Computed properties of Hf4VCN4 (I4mm)

This crystal was derived from Ti4CrCN4 (I4mm; itself made from TiN by substitution) by replacing Ti by Hf, then replacing Cr by V.

How was it computed?
VASP relaxed the cell in r2SCAN, with PBE PAW potentials (C, N, V_sv, Hf_pv), a 520 eV cutoff, Gaussian smearing of 0.1 eV. That geometry also served for the hybrid HSE06 (VASP). A copy was also relaxed with PBEsol (VASP).

Computing times, on virtual CPUs of a shared Intel Xeon server
Method | k-points | One run
r2SCAN (VASP) | 10×10×10 | 6.6 min on 8 CPUs
PBEsol (VASP) | 10×10×10 | 3.4 min on 6 CPUs
MS0 (VASP) | 10×10×10 | 6.8 min on 16 CPUs
HSE06 (VASP) | 6×6×6 | 7.5 h on 16 CPUs
One run is the wall time to compute the 10-atom cell from scratch, at fixed geometry with those k-points, plus any analysis of its bands, orbitals and charges, which differs between methods.

The formation energy's elemental references include diamond-cubic C. The density of states is a broadened average over interpolated bands, and can be 20% or more from the value at the Fermi level itself. The spins were started parallel, and another order may lie lower. A review of the runs doubts the spin moment per atom, density of states and formation energy from MS0 (VASP), as the run may have ended in a false, metastable or unconverged electronic or spin state.

What does the calculation predict?
Property | r2SCAN | HSE06 | PBEsol
Formation energy (eV/atom) | −1.665 | n/a | −1.614
Spin moment per atom (μB) | 0.00 | 0.25 | 0.14
Volume per atom (Å³) | 11.24 | n/a | 11.10
Density of states at E_F (states/eV per atom) | 0.45 | n/a | 0.45

It has no band gap in r2SCAN, and the states at the Fermi level are mainly V d and Hf d. PBEsol+DMFT in the program w2dynamics has no result, as its moments came out too far above those with which the cell was relaxed.

What is known of its stability?
At 0 K, the machine-learned potential MACE-MPA-0 finds it unstable, with imaginary vibration in a supercell of 40 atoms (down to 35i cm⁻¹).

Where are the atoms?
data_Hf4VCN4
_symmetry_space_group_name_H-M 'I4mm'
_symmetry_Int_Tables_number 107
_cell_length_a 3.166
_cell_length_b 3.166
_cell_length_c 22.439
_cell_angle_alpha 90
_cell_angle_beta 90
_cell_angle_gamma 90
loop_
_atom_site_label
_atom_site_fract_x
_atom_site_fract_y
_atom_site_fract_z
C1 0 0 0.5009
N1 0 0 0.1035
N2 0 0 0.6998
N3 0 0 0.2984
N4 0 0 0.8974
Hf1 0 0 0.0012
Hf2 0 0 0.6049
Hf3 0 0 0.7933
Hf4 0 0 0.3997
V1 0 0 0.2009